Crystal record: MnFeV2O6 (R3)

The starting structure is that of MgMnTi2O6 (R3), with Ti replaced by V, Mg replaced by Mn, and Mn replaced by Fe.

Method
VASP relaxed the atoms and the lattice in PBE+U, with PBE PAW potentials (O, V_pv, Mn_pv, Fe_pv), a 520 eV cutoff, Gaussian smearing of 0.05 eV, U = 3.25 eV on V d, U = 3.9 eV on Mn d, U = 5.3 eV on Fe d and 5×5×5 k-points along the computed cell's own vectors. r2SCAN was run once at that geometry, with no U, from the same starting spins. The spins are collinear and spin–orbit coupling is left out, so no moment has an orbital part. An atom's moment is the part within a sphere round it, so the atoms' moments needn't add up to the cell's. In a test, such moments on V to Ni lay typically 0.2 to 0.4 μB from measured ordered moments. In a test, a search of spin orders like the one below ended with antiparallel spins for three in four known antiferromagnets, and with parallel ones for seven in eight ferromagnets.

Computing times, on virtual CPUs of a shared server
Method | k-points | Work | Runs | Total CPU time
PBE+U (VASP) | 5×5×5 | 1 cell of 10 atoms, relaxed | 10 | 60 min
r2SCAN (VASP) | 5×5×5 | 1 cell of 10 atoms, fixed geometry | 1 | 14 min
A total includes any relaxation, mostly from another method's geometry, and further runs for band edges, spin states, other properties or references, whose cells and meshes can differ.

In a metal, r2SCAN tends to overstate moments. The PBE+U formation energy is against the pure elements, each relaxed by the same method but with no U on V, Mn or Fe. It includes the fitted corrections of Wang et al. (2021) that the Materials Project uses: −0.687 eV for each O, −1.700 eV for each V, −1.668 eV for each Mn and −2.256 eV for each Fe. In a test on known compounds, such values lay typically 0.05 eV per atom from measured enthalpies, and over 0.18 in one case of ten. It doesn't show whether the crystal is stable against other compounds.

Structure
The crystal is trigonal (R3). Its 10-atom cell in extended XYZ format, in Å:
10
Lattice="2.582 1.4907 4.6654 -2.582 1.4907 4.6654 0 -2.9815 4.6654" pbc="T T T"
O 1.049 -1.598 5.838
O -1.909 -0.11 5.838
O 0.859 1.708 5.838
O -0.983 1.464 8.106
O 1.759 0.119 8.106
O -0.777 -1.583 8.106
V 0 0 11.879
V 0 0 2.118
Mn 0 0 5.035
Fe 0 0 9.003

Spin moments in μB, in the same order of atoms:
PBE+U: 0.01 0.01 0.01 0.07 0.07 0.07 1.81 1.71 4.45 4.31
r2SCAN: 0.04 0.04 0.04 0.10 0.10 0.10 1.71 1.61 4.30 4.07

Results
Property | Method and value
Net spin moment of the 10-atom cell | PBE+U gives 13.00 μB, r2SCAN gives 12.67 μB
Formation energy | PBE+U gives −2.164 eV/atom
Volume | PBE+U gives 10.77 Å³ per atom

In PBE+U the state given has parallel spins, and no gap or one of under 0.1 eV. Its spins started with sizes of 3 μB on V, 5 μB on Mn and 5 μB on Fe. The crystal was first relaxed from a start with parallel spins, and two other patterns of signs were then tried at that geometry. The first state is the one given. The nearest other had antiparallel spins that don't cancel, with a net moment of 6.92 μB for this cell, and lay 40 meV per atom of Fe, Mn or V above it. An order that wasn't tried may lie lower. The relaxation kept the symmetry of the atoms and their starting spins. Any distortions of under 0.02 Å were then averaged out.